Magnetic moments of La3Ni8B6 (Fmmm)

The starting structure is that of La3Ru8B6 (Fmmm), with Ru replaced by Ni.

Method
VASP relaxed the atoms and the lattice in PBE, with PBE PAW potentials (B, Ni_pv, La), a 520 eV cutoff, Gaussian smearing of 0.1 eV and 6×6×6 k-points along the computed cell's own vectors. The spins are collinear and spin–orbit coupling is left out, so no moment has an orbital part. An atom's moment is the part within a sphere round it, so the atoms' moments needn't add up to the cell's.

Computing times, on virtual CPUs of a shared Intel Xeon server
Method | k-points | Work | Runs | Total CPU time
PBE (VASP) | 6×6×6 | 1 cell of 17 atoms, relaxed | 8 | 8.3 h
A total includes any relaxation, mostly from another method's geometry, and further runs for band edges, spin states, other properties or references, whose cells and meshes can differ.

The PBE formation energy is against the pure elements, each relaxed by the same method, and has no fitted corrections. In a test on known compounds, such values lay typically 0.05 eV per atom from measured enthalpies, and over 0.18 in one case of ten. It doesn't show whether the crystal is stable against other compounds.

Structure
The crystal is orthorhombic (Fmmm). Its 17-atom cell in POSCAR format:
La3Ni8B6
1.0
5.1602 0 0
-2.5801 -4.8015 0
-2.5801 0 -8.4386
B Ni La
6 8 3
Direct
0.3419 0.6837 0
0.6581 0.3163 0
0.835 0.3345 0.3354
0.5005 0.6655 0.3354
0.165 0.6655 0.6646
0.4995 0.3345 0.6646
0.0825 0.5 0.1649
0.5933 0 0.1866
0.4067 0 0.8134
0.75 0.5 0.5
0.25 0.5 0.5
0.9175 0.5 0.8351
0.4175 0.5 0.8351
0.5825 0.5 0.1649
0 0 0
0.1865 0 0.3729
0.8135 0 0.6271

Spin moments in μB, in the same order of atoms:
PBE: 0.00 0.00 0.00 0.00 0.00 0.00 0.00 0.00 0.00 0.00 0.00 0.00 0.00 0.00 0.00 0.00 0.00

Results
Property | Method and value
Net spin moment of the 17-atom cell | PBE gives 0.00 μB
Formation energy | PBE gives −0.344 eV/atom
Volume | PBE gives 12.30 Å³ per atom

In PBE the state given has no atom with a moment of 0.1 μB or more, and no gap or one of under 0.1 eV. Its spins started with sizes of 1.5 μB on Ni. The crystal was first relaxed from a start with parallel spins, and two other patterns of signs were then tried at that geometry. Both ended with much the same moments as the first. An order that wasn't tried may lie lower. The relaxation kept the symmetry of the atoms and their starting spins. Any distortions of under 0.02 Å were then averaged out.